Relaxed structures: Pt4Sn

Films of Pt4Sn with (001) faces were cut to different thicknesses. Each has the bulk's composition, and bare surfaces. Indices refer to the conventional cell of the ordered crystal (Imma). The in-plane lattice was held at the bulk's, and all atoms relaxed.

Pt4Sn (Imma), relaxed in r2SCAN:
{"group": "Imma", "cell": {"a": 3.919, "b": 5.587, "c": 15.11}, "sites": [["Pt", "4b", 0, 0, 0.5], ["Pt", "4e", 0, 0.25, 0.9034], ["Pt", "8h", 0, 0.0068, 0.6894], ["Sn", "4e", 0, 0.25, 0.1041]]}

Pt4Sn (Imma), relaxed in PBEsol:
{"group": "Imma", "cell": {"a": 3.977, "b": 5.566, "c": 14.667}, "sites": [["Pt", "4a", 0, 0, 0], ["Pt", "4e", 0, 0.25, 0.5958], ["Pt", "8h", 0, 0.0082, 0.8103], ["Sn", "4e", 0, 0.25, 0.3934]]}

The (001) surface of Pt4Sn (Imma), 7.3 Å film, relaxed in r2SCAN:
10
Lattice="3.9196 0 0 0 5.5867 0 0 0 18.5642" pbc="T T F"
Pt 1.96 0.053 6.53
Pt 1.96 2.74 6.53
Sn 0 4.19 7.587
Pt 0 1.397 7.978
Pt 1.96 0 9.282
Pt 1.96 2.793 9.282
Pt 0 4.19 10.586
Sn 0 1.397 10.977
Pt 1.96 2.847 12.034
Pt 1.96 5.533 12.034

The (001) surface of Pt4Sn (Imma), 7.3 Å film, relaxed in PBEsol:
10
Lattice="3.9769 -0.0001 0 -0.0002 5.5663 0 0 0 18.5642" pbc="T T F"
Pt 1.988 0.064 6.608
Pt 1.988 2.719 6.608
Sn 0 4.175 7.572
Pt 0 1.392 8.053
Pt 1.988 0 9.282
Pt 1.988 2.783 9.282
Pt 0 4.175 10.511
Sn 0 1.392 10.993
Pt 1.988 2.847 11.956
Pt 1.988 5.502 11.956

The (001) surface of Pt4Sn (Imma), 14.7 Å film, relaxed in r2SCAN:
20
Lattice="3.9196 0 0 0 5.5867 0 0 0 25.8978" pbc="T T F"
Pt 1.96 0.035 6.406
Pt 1.96 2.758 6.406
Sn 0 4.19 7.529
Pt 0 1.397 7.794
Pt 1.96 0.004 9.2
Pt 1.96 2.789 9.2
Pt 0 4.19 10.581
Sn 0 1.397 10.801
Pt 1.96 2.843 12.031
Pt 1.96 5.536 12.031
Pt 0 2.843 13.867
Pt 0 5.536 13.867
Sn 1.96 1.397 15.097
Pt 1.96 4.19 15.317
Pt 0 0.004 16.698
Pt 0 2.789 16.698
Pt 1.96 1.397 18.104
Sn 1.96 4.19 18.369
Pt 0 0.035 19.492
Pt 0 2.758 19.492

The (001) surface of Pt4Sn (Imma), 14.7 Å film, relaxed in PBEsol:
20
Lattice="3.9769 -0.0001 0 -0.0002 5.5663 0 0 0 25.8978" pbc="T T F"
Pt 1.988 0.049 6.603
Pt 1.988 2.734 6.603
Sn 0 4.175 7.643
Pt 0 1.392 7.979
Pt 1.988 2.784 9.313
Pt 1.988 5.565 9.313
Pt 0 4.175 10.636
Sn 0 1.392 10.903
Pt 1.988 2.839 12.06
Pt 1.988 5.51 12.06
Pt 0 2.839 13.838
Pt 0 5.51 13.838
Sn 1.988 1.392 14.995
Pt 1.988 4.175 15.262
Pt 0 2.784 16.585
Pt 0 5.565 16.585
Pt 1.988 1.392 17.918
Sn 1.988 4.175 18.255
Pt 0 0.049 19.295
Pt 0 2.734 19.295

The (001) surface of Pt4Sn (Imma), 22.0 Å film, relaxed in r2SCAN:
30
Lattice="3.9196 0 0 0 5.5867 0 0 0 33.2315" pbc="T T F"
Pt 1.96 0.037 6.299
Pt 1.96 2.756 6.299
Sn 0 4.19 7.415
Pt 0 1.397 7.69
Pt 1.96 2.794 9.095
Pt 1.96 5.586 9.095
Pt 0 4.19 10.491
Sn 0 1.397 10.675
Pt 1.96 2.837 11.929
Pt 1.96 5.543 11.929
Pt 0 2.836 13.762
Pt 0 5.544 13.762
Sn 1.96 1.397 15.026
Pt 1.96 4.19 15.172
Pt 0 0 16.616
Pt 0 2.793 16.616
Pt 1.96 1.397 18.06
Sn 1.96 4.19 18.205
Pt 0 0.043 19.47
Pt 0 2.75 19.47
Pt 1.96 0.043 21.302
Pt 1.96 2.75 21.302
Sn 0 4.19 22.556
Pt 0 1.397 22.74
Pt 1.96 0.001 24.137
Pt 1.96 2.792 24.137
Pt 0 4.19 25.542
Sn 0 1.397 25.816
Pt 1.96 2.83 26.932
Pt 1.96 5.55 26.932

The (001) surface of Pt4Sn (Imma), 22.0 Å film, relaxed in PBEsol:
30
Lattice="3.9769 -0.0001 0 -0.0002 5.5663 0 0 0 33.2315" pbc="T T F"
Pt 1.988 0.05 6.604
Pt 1.988 2.733 6.604
Sn 0 4.175 7.639
Pt 0 1.392 7.986
Pt 1.988 2.788 9.315
Pt 1.988 5.562 9.315
Pt 0 4.175 10.652
Sn 0 1.392 10.898
Pt 1.988 2.834 12.068
Pt 1.988 5.515 12.068
Pt 0 2.833 13.841
Pt 0 5.517 13.841
Sn 1.988 1.392 15.043
Pt 1.988 4.175 15.223
Pt 0 0 16.616
Pt 0 2.783 16.616
Pt 1.988 1.392 18.009
Sn 1.988 4.175 18.188
Pt 0 0.049 19.391
Pt 0 2.734 19.391
Pt 1.988 0.051 21.164
Pt 1.988 2.732 21.164
Sn 0 4.175 22.334
Pt 0 1.392 22.58
Pt 1.988 0.005 23.917
Pt 1.988 2.778 23.917
Pt 0 4.175 25.245
Sn 0 1.392 25.592
Pt 1.988 2.833 26.627
Pt 1.988 5.516 26.627
